Tetragonal LaAg4Si2 from first principles

This crystal was derived from LaAg4Al2 (I4/mmm) by replacing Al by Si.

We optimised the atoms and lattice with plane-wave r2SCAN, keeping the symmetry. For comparison we relaxed it with PBEsol and the machine-learned potential PET-OMat-S.

Computing times, on virtual CPUs of a shared AMD EPYC server
Method | k-points | One run
r2SCAN | 9×9×9 | 52 s on 1 CPU
PBEsol | 9×9×9 | 39 s on 1 CPU
r2SCAN+D3(BJ)-ATM+SOC | 9×9×9 | 44 s on 2 CPUs
HSE06 | 7×7×7 | 39 s on 6 CPUs
PET-OMat-S | n/a | under 1 s on 1 CPU
One run is the wall time to compute the 7-atom cell from scratch, at fixed geometry with those k-points, plus any analysis of its bands, orbitals and charges, which differs between methods.

A machine-learned potential finds that this structure, once disturbed, distorts and gains at least 200 meV per atom. The density of states is a broadened average over interpolated bands, and can be 20% or more from the value at the Fermi level itself.

Property | r2SCAN | PBEsol | PET-OMat-S
Formation energy (eV/atom) | 0.025 | −0.060 | −0.021
Volume per atom (Å³) | 19.09 | 18.46 | 19.44
Bulk modulus (GPa) | n/a | 96 | n/a
Density of states at E_F (states/eV per atom) | 0.32 | 0.33 | n/a
Highest phonon at Γ (cm⁻¹) | n/a | 234 | 189

It has no band gap in r2SCAN. It has none in HSE06 either.

At 0 K, PBEsol finds it unstable, with imaginary vibration at the zone centre (down to 45i cm⁻¹). In r2SCAN it is unstable against its elements.

The crystal is tetragonal (I4/mmm). Its primitive cell in POSCAR format:
LaAg4Si2
1.0
-3.5069 3.5069 2.7168
3.5069 -3.5069 2.7168
3.5069 3.5069 -2.7168
Si Ag La
2 4 1
Direct
0.75 0.25 0.5
0.25 0.75 0.5
0.3044 0.3044 0.6088
0.6956 0.6956 0.3912
0.3044 0.6956 0
0.6956 0.3044 0
0 0 0